Relaxed structures from a DFT study of H on O's site in ZrSiO4 (I41/amd)

They can include metastable forms and reference structures, such as a clean host or a free molecule. Learned potentials proposed many of the starting structures, and made any amorphous part.

A periodic cell (HO63Si16Zr16, charge +1), relaxed in DD-RSH-CAM:
96
Lattice="6.6226 -6.6226 5.988 6.6226 6.6226 5.988 -6.6226 -6.6226 5.988" pbc="T T T"
O -1.193 -1.643 2.637
O 1.193 -1.648 2.637
Si 0 -1.646 3.74
Zr 3.322 1.655 3.744
O 3.315 -2.871 4.162
O 3.305 -0.453 4.162
O -0.002 -2.861 4.805
O 0.003 -0.439 4.812
Zr 0 -4.958 5.245
Si 3.309 -1.661 5.241
O -4.564 -5 5.677
O -2.125 -4.963 5.652
O 2.125 -4.96 5.652
O 4.565 -5.002 5.678
O 4.529 1.649 5.658
O 2.108 1.657 5.662
O 2.102 -1.66 6.324
O 4.526 -1.663 6.309
Si -3.331 -4.97 6.734
Si 3.331 -4.971 6.734
Zr 0 -1.647 6.745
Zr 6.622 -1.648 6.74
Si 3.318 1.653 6.735
Zr 6.622 4.801 6.743
O 0.001 -6.16 7.141
O 6.621 -3.821 7.107
O 0 -3.743 7.158
O 6.624 0.419 7.154
O 6.621 2.814 7.15
H 6.633 -6.154 7.408
O -3.326 -6.177 7.814
O 3.321 -6.178 7.812
O -3.316 -3.761 7.809
O 3.319 -3.761 7.81
O 3.318 0.447 7.815
O 3.327 2.861 7.813
Zr -3.304 -8.278 8.231
Zr 3.304 -8.277 8.23
Si 0 -4.958 8.224
Zr 3.307 -1.661 8.236
Si 6.623 1.608 8.243
Si 6.624 -4.901 8.284
O -1.209 -8.261 8.639
O 1.209 -8.262 8.639
O 5.418 -1.67 8.644
O 7.827 -1.673 8.645
O -1.204 -1.615 8.684
O 1.205 -1.615 8.684
O -1.206 -4.972 9.303
O 1.206 -4.971 9.303
O 5.407 -4.946 9.315
O 7.839 -4.938 9.318
O 5.416 1.639 9.31
O 7.83 1.641 9.309
Si 0 -8.255 9.706
Zr 3.301 -4.968 9.731
Si 6.623 -1.657 9.727
Zr 3.326 1.647 9.724
Zr 9.92 1.647 9.725
Si 0 -1.618 9.766
O 3.316 -7.076 10.149
O 3.31 -9.494 10.15
O 3.3 -2.866 10.151
O 9.948 -2.866 10.15
O 3.313 -0.447 10.151
O 9.931 -0.447 10.151
O 0 -9.47 10.777
O 0.001 -7.068 10.801
O 0 -2.866 10.811
O 6.62 -2.863 10.804
O 6.624 -0.444 10.798
O 0 -0.433 10.905
Zr 0 -11.515 11.121
Si 3.314 -8.284 11.229
Zr 0 -5 11.199
Zr 6.623 -4.962 11.244
Si 3.303 -1.657 11.226
Si 9.942 -1.657 11.226
O 2.093 -4.973 11.646
O 4.515 -4.967 11.649
O 2.097 -8.286 12.297
O 4.521 -8.28 12.311
O 2.088 -1.661 12.303
O 4.51 -1.656 12.304
O 8.734 -1.659 12.303
O 11.157 -1.661 12.303
Si 3.305 -4.97 12.723
Zr 6.623 -1.642 12.704
O 6.623 -6.166 13.132
O 6.622 -3.745 13.132
O 3.305 -6.175 13.803
O 3.298 -3.761 13.8
Zr 3.316 -8.283 14.225
Si 6.623 -4.955 14.193
O 5.422 -4.951 15.281
O 7.824 -4.951 15.281

A periodic cell (HO63Si16Zr16, net moment 1 μB), relaxed in DD-RSH-CAM:
96
Lattice="6.6226 -6.6226 5.988 6.6226 6.6226 5.988 -6.6226 -6.6226 5.988" pbc="T T T"
O -1.203 -1.647 2.632
O 1.203 -1.643 2.631
Si 0 -1.636 3.717
Zr 3.318 1.662 3.754
O 3.311 -2.862 4.158
O 3.308 -0.446 4.16
O 0.001 -2.848 4.795
O -0.002 -0.43 4.793
Zr 0.002 -4.955 5.23
Si 3.311 -1.655 5.235
O -4.507 -4.988 5.641
O 4.509 -4.988 5.643
O -2.095 -4.965 5.661
O 2.096 -4.966 5.662
O 2.113 1.653 5.68
O 4.53 1.652 5.655
O 2.102 -1.653 6.31
O 4.52 -1.658 6.312
Si -3.314 -4.968 6.728
Si 3.316 -4.968 6.729
Zr 0.002 -1.652 6.72
Zr 6.622 -1.68 6.734
Si 3.327 1.652 6.741
Zr 6.622 4.846 6.675
O 0 -6.168 7.144
O 0 -3.748 7.145
O 6.624 2.826 7.142
O 6.624 -3.822 7.16
O 6.623 0.417 7.16
H 6.609 -6.212 7.656
O -3.336 -6.172 7.813
O 3.338 -6.172 7.814
O -3.314 -3.758 7.805
O 3.314 -3.757 7.805
O 3.342 0.44 7.809
O 3.338 2.866 7.809
Zr -3.313 -8.28 8.232
Zr 3.314 -8.28 8.228
Si 0 -4.959 8.218
Zr 3.311 -1.657 8.228
Si 6.623 1.622 8.234
Si 6.62 -4.903 8.33
O -1.208 -8.265 8.646
O 1.209 -8.265 8.647
O -1.206 -1.651 8.657
O 1.207 -1.65 8.658
O 5.416 -1.679 8.655
O 7.83 -1.678 8.654
O -1.209 -4.969 9.292
O 1.209 -4.969 9.293
O 5.415 1.652 9.305
O 7.831 1.651 9.305
O 5.402 -4.866 9.38
O 7.842 -4.873 9.375
Si 0 -8.252 9.72
Zr 3.304 -4.961 9.74
Si 0 -1.661 9.735
Si 6.623 -1.651 9.732
Zr 3.312 1.649 9.723
Zr 9.934 1.649 9.727
O 3.312 -9.484 10.146
O 3.316 -7.069 10.149
O 3.324 -0.452 10.144
O 9.923 -0.452 10.144
O 3.3 -2.865 10.151
O 9.944 -2.866 10.151
O 0.001 -9.419 10.828
O 0 -7.04 10.789
O 0.001 -2.906 10.784
O 6.624 -2.836 10.832
O 6.622 -0.432 10.795
O 0.001 -0.514 10.879
Zr 0 -11.543 11.117
Si 3.312 -8.278 11.225
Zr -0.001 -5.001 11.209
Si 3.312 -1.656 11.222
Si 9.934 -1.656 11.221
Zr 6.623 -4.947 11.257
O 2.093 -4.971 11.642
O 4.509 -4.969 11.669
O 2.104 -8.281 12.301
O 4.522 -8.277 12.299
O 2.097 -1.662 12.292
O 11.15 -1.662 12.29
O 4.514 -1.649 12.304
O 8.733 -1.648 12.304
Si 3.295 -4.97 12.729
Zr 6.624 -1.643 12.718
O 6.622 -6.18 13.114
O 6.623 -3.757 13.135
O 3.281 -6.182 13.797
O 3.284 -3.757 13.798
Zr 3.312 -8.28 14.22
Si 6.623 -4.979 14.194
O 5.387 -4.999 15.226
O 7.858 -4.999 15.227

A periodic cell (HO63Si16Zr16, charge -1), relaxed in DD-RSH-CAM:
96
Lattice="6.6226 -6.6226 5.988 6.6226 6.6226 5.988 -6.6226 -6.6226 5.988" pbc="T T T"
O -1.25 -1.716 2.723
O 1.195 -1.564 2.683
Zr 3.256 1.651 3.734
Si -0.021 -1.644 3.757
O 3.288 -2.858 4.171
O 3.313 -0.445 4.164
O 0.034 -2.861 4.824
O -0.051 -0.453 4.85
Zr 0.017 -4.967 5.239
Si 3.302 -1.65 5.244
O -4.433 -4.847 5.591
O -2.055 -4.957 5.679
O 2.108 -4.974 5.673
O 4.516 -4.984 5.652
O 2.084 1.653 5.661
O 4.497 1.655 5.659
O 4.511 -1.669 6.32
O 2.096 -1.635 6.324
H -5.73 -6.321 6.571
Si 3.323 -4.965 6.746
Si -3.286 -4.943 6.727
Zr -0.015 -1.653 6.742
Zr 6.612 -1.692 6.746
Si 3.296 1.656 6.735
Zr 6.637 5.239 6.81
O 6.615 -3.96 7.138
O 0.006 -6.176 7.165
O 0.004 -3.757 7.169
O 6.613 0.436 7.17
O 6.637 2.872 7.154
O -3.324 -6.172 7.78
O 3.305 -6.16 7.839
O -3.318 -3.757 7.827
O 3.299 -3.745 7.808
O 3.309 0.447 7.813
O 3.293 2.866 7.81
Zr -3.315 -8.277 8.225
Zr 3.319 -8.266 8.239
Si 6.495 -5.234 8.228
Si -0.017 -4.967 8.247
Zr 3.293 -1.655 8.245
Si 6.629 1.672 8.223
O -1.235 -1.674 8.627
O 7.814 -1.69 8.644
O -1.216 -8.28 8.669
O 1.201 -8.275 8.67
O 5.407 -1.684 8.652
O 1.186 -1.633 8.665
O 7.775 -5.056 9.309
O -1.242 -4.978 9.3
O 1.19 -4.963 9.323
O 5.423 1.667 9.313
O 7.833 1.655 9.317
O 5.364 -4.896 9.406
Si -0.006 -8.268 9.75
Si -0.044 -1.672 9.726
Si 6.615 -1.67 9.731
Zr 3.335 1.678 9.725
Zr 9.94 1.654 9.747
Zr 3.299 -4.957 9.76
O 3.311 -9.47 10.138
O 3.306 -2.849 10.148
O 9.916 -0.453 10.146
O 3.293 -7.057 10.173
O 9.921 -2.861 10.17
O 3.31 -0.436 10.169
O 0.002 -9.482 10.828
O -0.014 -7.07 10.831
O -0.031 -2.879 10.77
O 6.636 -2.858 10.823
O -0.128 -0.431 10.76
O 6.623 -0.448 10.792
Zr 0.06 -11.615 11.226
Si 3.296 -8.277 11.229
Zr 6.596 -4.96 11.214
Si 3.319 -1.654 11.238
Si 9.932 -1.645 11.242
Zr -0.02 -4.916 11.258
O 2.095 -4.961 11.662
O 4.506 -4.954 11.693
O 2.089 -8.295 12.308
O 4.502 -8.292 12.304
O 2.135 -1.704 12.323
O 4.54 -1.657 12.303
O 8.716 -1.647 12.312
O 11.125 -1.599 12.329
Si 3.29 -4.962 12.748
Zr 6.629 -1.654 12.734
O 6.608 -6.176 13.153
O 6.627 -3.749 13.153
O 3.291 -6.181 13.81
O 3.301 -3.758 13.828
Zr 3.297 -8.282 14.226
Si 6.615 -4.963 14.219
O 7.832 -4.972 15.29
O 5.403 -4.948 15.283

A periodic cell (HO63Si16Zr16, charge -2, net moment 1 μB), relaxed in DD-RSH-CAM:
96
Lattice="6.6226 -6.6226 5.988 6.6226 6.6226 5.988 -6.6226 -6.6226 5.988" pbc="T T T"
O -1.244 -1.661 2.742
O 1.24 -1.615 2.746
Zr 3.278 1.656 3.737
Si -0.004 -1.655 3.767
O 3.305 -2.861 4.168
O 3.325 -0.442 4.165
O 0.011 -2.874 4.835
O -0.024 -0.459 4.858
Zr 0.013 -4.981 5.229
Si 3.314 -1.651 5.236
O 4.483 -4.954 5.622
O -4.415 -4.826 5.571
O 4.497 1.639 5.642
O -2.05 -4.962 5.678
O 2.093 -4.97 5.675
O 2.09 1.659 5.667
O 4.513 -1.672 6.321
O 2.103 -1.645 6.308
H -5.682 -6.113 6.66
Si 3.316 -4.957 6.738
Si -3.284 -4.934 6.721
Zr -0.004 -1.659 6.741
Zr 6.617 -1.73 6.742
Si 3.308 1.657 6.728
Zr 6.62 5.554 6.884
O 0.008 -6.187 7.144
O 6.616 2.78 7.12
O 6.611 -3.951 7.158
O 0.004 -3.768 7.17
O 6.623 0.347 7.205
O -3.323 -6.157 7.783
O 3.317 -6.156 7.824
O -3.305 -3.746 7.819
O 3.308 -3.743 7.807
O 3.321 0.445 7.8
O 3.315 2.868 7.799
Zr -3.33 -8.271 8.221
Zr 3.325 -8.266 8.23
Si 6.546 -5.271 8.203
Si -0.007 -4.987 8.241
Zr 3.3 -1.653 8.237
Si 6.627 1.62 8.212
O -1.217 -1.646 8.623
O 1.202 -1.641 8.63
O -1.211 -8.281 8.662
O 1.205 -8.281 8.667
O 5.406 -1.712 8.661
O 7.83 -1.717 8.655
O -1.244 -5.026 9.273
O 1.217 -5.018 9.287
O 7.797 -5.019 9.322
O 5.423 1.637 9.311
O 7.834 1.636 9.312
O 5.388 -4.924 9.381
Si -0.005 -8.272 9.748
Si -0.011 -1.704 9.718
Si 6.621 -1.686 9.729
Zr 3.331 1.68 9.714
Zr 9.938 1.665 9.732
Zr 3.307 -4.955 9.752
O 3.331 -9.465 10.132
O 9.912 -0.443 10.142
O 3.296 -7.055 10.169
O 9.95 -2.852 10.172
O 3.283 -2.843 10.161
O 3.318 -0.432 10.153
O -0.014 -2.995 10.624
O -0.029 -0.461 10.741
O -0.007 -9.483 10.826
O -0.006 -7.078 10.83
O 6.631 -2.865 10.829
O 6.625 -0.46 10.784
Zr 0.033 -11.633 11.233
Si 3.305 -8.275 11.224
Zr 6.61 -4.964 11.202
Si 3.299 -1.634 11.241
Si 9.939 -1.633 11.242
Zr -0.012 -4.918 11.261
O 2.109 -4.976 11.648
O 4.517 -4.957 11.683
O 2.102 -8.301 12.305
O 4.511 -8.283 12.299
O 4.535 -1.659 12.291
O 8.71 -1.654 12.298
O 2.128 -1.612 12.338
O 11.113 -1.55 12.339
Si 3.299 -4.963 12.734
Zr 6.624 -1.664 12.735
O 6.618 -6.177 13.141
O 6.625 -3.757 13.152
O 3.293 -6.181 13.797
O 3.301 -3.757 13.81
Zr 3.311 -8.278 14.226
Si 6.624 -4.973 14.218
O 5.403 -4.971 15.272
O 7.851 -4.98 15.264

A periodic cell (HO63Si16Zr16, charge -3), relaxed in DD-RSH-CAM:
96
Lattice="6.6226 -6.6226 5.988 6.6226 6.6226 5.988 -6.6226 -6.6226 5.988" pbc="T T T"
Zr -0.009 -0.959 0.912
O -1.255 -1.669 2.745
O 1.265 -1.663 2.765
Zr 3.263 1.656 3.734
Si -0.002 -1.651 3.751
O 3.31 -2.857 4.16
O 3.326 -0.438 4.172
O -0.002 -2.87 4.831
O -0.016 -0.466 4.855
Zr 0.004 -4.975 5.227
Si 3.313 -1.653 5.234
O 4.441 -4.907 5.593
O -4.415 -4.843 5.564
O 4.494 1.638 5.638
O -2.051 -4.962 5.682
O 2.069 -4.967 5.681
O 2.09 1.662 5.675
O 2.101 -1.652 6.303
O 4.507 -1.674 6.324
Si 3.304 -4.953 6.732
Si -3.291 -4.939 6.72
Zr 6.617 -1.773 6.746
Zr -0.005 -1.654 6.735
Si 3.311 1.656 6.728
H -5.593 -6.034 6.906
O 0.002 -6.188 7.142
O 6.613 2.737 7.109
O 6.637 -3.895 7.186
O -0.001 -3.764 7.171
O 6.621 0.312 7.219
O -3.293 -6.155 7.792
O 3.299 -6.156 7.814
O -3.31 -3.743 7.812
O 3.303 -3.742 7.805
O 3.331 0.438 7.792
O 3.321 2.869 7.796
Zr -3.347 -8.265 8.219
Zr 3.338 -8.262 8.223
Si 6.562 -5.308 8.154
Si -0.007 -4.987 8.24
Zr 3.304 -1.655 8.236
Si 6.623 1.591 8.211
O -1.216 -1.637 8.629
O 1.208 -1.642 8.623
O -1.213 -8.279 8.658
O 1.205 -8.284 8.666
O 5.402 -1.718 8.671
O 7.838 -1.715 8.67
O -1.244 -5.023 9.269
O 1.226 -5.022 9.274
O 7.809 -4.993 9.342
O 5.418 1.627 9.311
O 7.831 1.629 9.311
O 5.388 -4.935 9.368
Si -0.008 -8.265 9.748
Zr 3.327 -4.959 9.738
Si -0.001 -1.704 9.72
Si 6.62 -1.687 9.731
Zr 3.312 1.677 9.715
Zr 9.939 1.672 9.728
O 3.326 -9.468 10.131
O 3.324 -0.436 10.146
O 9.907 -0.439 10.14
O 3.294 -7.057 10.166
O 3.276 -2.845 10.164
O 9.953 -2.848 10.171
O -0.006 -3.01 10.599
O 0.008 -0.464 10.742
O -0.025 -9.463 10.831
O -0.003 -7.06 10.815
O 6.624 -2.862 10.833
O 6.62 -0.458 10.782
Si 3.304 -8.277 11.221
Zr 6.613 -4.967 11.168
Si 3.299 -1.633 11.241
Si 9.93 -1.629 11.241
Zr -0.007 -11.664 11.284
Zr -0.01 -4.923 11.255
O 2.113 -4.982 11.64
O 4.517 -4.957 11.674
O 2.105 -8.302 12.305
O 4.511 -8.283 12.297
O 4.539 -1.662 12.284
O 8.696 -1.659 12.291
O 2.133 -1.59 12.339
O 11.096 -1.547 12.339
Si 3.301 -4.966 12.727
Zr 6.617 -1.669 12.736
O 6.614 -6.182 13.129
O 6.619 -3.758 13.149
O 3.292 -6.185 13.789
O 3.304 -3.759 13.801
Zr 3.31 -8.278 14.226
Si 6.626 -4.98 14.212
O 7.872 -4.994 15.228
O 5.398 -4.984 15.256
